Computed properties of Mn3FeHg2Al2 (Fmmm)

This crystal was derived from Fe2ZnAl (P4/mmm) by replacing 75% of the Fe by Mn in an ordered pattern, then replacing Zn by Hg.

Method
PBEsol: plane-wave DFT, gave the structure
HSE06: hybrid DFT, relaxed for itself
MACE-MPA-0: machine-learned potential, relaxed for itself

Computing times, on virtual CPUs of a shared AMD EPYC server
Method | k-points | One run
PBEsol | 10×10×10 | 63 s on 2 CPUs
r2SCAN | 10×10×10 | 88 s on 2 CPUs
HSE06 | 8×8×8 | 59 s on 16 CPUs
MACE-MPA-0 | n/a | under 1 s on 1 CPU
PBEsol+DMFT (w2dynamics) | 8×8×8 | not given
One run is the wall time to compute the 8-atom cell from scratch, at fixed geometry with those k-points, plus any analysis of its bands, orbitals and charges, which differs between methods. DMFT's k-points and times are for primitive cells, which can have fewer atoms, and one run covers its bands and all the iterations of its loop.

The formation energy's elemental references include antiferromagnetic fcc Mn. HSE06 tends to make a metal's bands too wide and its moments too large, so a GGA is often nearer to measurement. The density of states is a broadened average over interpolated bands, and can be 20% or more from the value at the Fermi level itself. Bulk Mn3FeHg2Al2 was computed with parallel spins. At its relaxed geometry under PBEsol, the lower of two antiparallel starts ends about 55 meV per magnetic atom higher, and no other order was tried.

Structure
data_Mn3FeHg2Al2
_symmetry_space_group_name_H-M 'Fmmm'
_symmetry_Int_Tables_number 69
_cell_length_a 7.678
_cell_length_b 7.719
_cell_length_c 7.776
_cell_angle_alpha 90
_cell_angle_beta 90
_cell_angle_gamma 90
loop_
_atom_site_label
_atom_site_fract_x
_atom_site_fract_y
_atom_site_fract_z
Al1 0.25 0.25 0
Mn1 0.25 0 0.25
Mn2 0 0 0.5
Fe1 0 0 0
Hg1 0 0.25 0.25

Stability
At 0 K, PBEsol finds no imaginary vibration at the zone centre. In PBEsol it is unstable against its elements.

Properties
Property | Method and value
Formation energy (eV/atom) | PBEsol gives 0.105, MACE-MPA-0 gives 0.100
Spin moment per atom (μB) | PBEsol gives 1.33, HSE06 gives 1.84
Volume per atom (Å³) | PBEsol gives 14.40, MACE-MPA-0 gives 15.31
Bulk modulus (GPa) | PBEsol gives 126, MACE-MPA-0 gives 110
Density of states at E_F (states/eV per atom) | PBEsol gives 0.59, HSE06 gives 0.29

It has no band gap in PBEsol, and the states at the Fermi level are mainly Mn d and Fe d. It has none in HSE06 either. Dynamical mean-field theory (PBEsol+DMFT in w2dynamics; U = 6.6 eV and J = 0.82 eV on Fe d; U = 6 eV and J = 0.76 eV on Mn d) describes the paramagnet at 600 K. Such results depend on U and J. The paramagnet is a bad metal, in which d electrons of Mn scatter too strongly to form quasiparticles, so it has no mass enhancement. It has unscreened d moments of up to 3.1 μB.